Relaxed structures: Co3InSnS2

In Co3InSnS2, one Sn atom in 4 was replaced by Al, Sb or Bi. All runs used one cell of 28 atoms, in which the atoms and the lattice relaxed.

Co3InSnS2 (R-3m), relaxed in PBE (Quantum ESPRESSO):
{"group": "R-3m", "cell": {"a": 5.301, "c": 13.65}, "sites": [["Co", "9e", 0, 0.5, 0], ["In", "3b", 0, 0, 0.5], ["S", "6c", 0, 0, 0.2218], ["Sn", "3a", 0, 0, 0]]}

Al substituting for Sn in Co3InSnS2 (R-3m), 1 in 4, relaxed in PBE (Quantum ESPRESSO):
{"group": "R-3m", "cell": {"a": 10.531, "c": 13.622}, "sites": [["Al", "3a", 0, 0, 0], ["Co", "18f", 0, 0.2443, 0], ["Co", "18h", 0.0843, 0.1686, 0.6658], ["In", "3b", 0, 0, 0.5], ["In", "9d", 0, 0.5, 0.5], ["S", "6c", 0, 0, 0.2219], ["S", "18h", 0.004, 0.502, 0.7789], ["Sn", "9e", 0, 0.5, 0]]}

Sb substituting for Sn in Co3InSnS2 (R-3m), 1 in 4, spin-polarized, relaxed in PBE (Quantum ESPRESSO):
{"group": "R-3m", "cell": {"a": 10.613, "c": 13.598}, "sites": [["Co", "18f", 0, 0.2485, 0], ["Co", "18h", 0.0836, 0.1671, 0.6679], ["In", "3b", 0, 0, 0.5], ["In", "9d", 0, 0.5, 0.5], ["S", "6c", 0, 0, 0.2207], ["S", "18h", 0.0012, 0.5006, 0.2215], ["Sb", "3a", 0, 0, 0], ["Sn", "9e", 0, 0.5, 0]]}

Bi substituting for Sn in Co3InSnS2 (R-3m), 1 in 4, spin-polarized, relaxed in PBE (Quantum ESPRESSO):
{"group": "R-3m", "cell": {"a": 10.676, "c": 13.59}, "sites": [["Bi", "3a", 0, 0, 0], ["Co", "18f", 0, 0.2547, 0], ["Co", "18h", 0.0829, 0.1658, 0.6673], ["In", "3b", 0, 0, 0.5], ["In", "9d", 0, 0.5, 0.5], ["S", "6c", 0, 0, 0.2214], ["S", "18h", 0.0014, 0.5007, 0.222], ["Sn", "9e", 0, 0.5, 0]]}
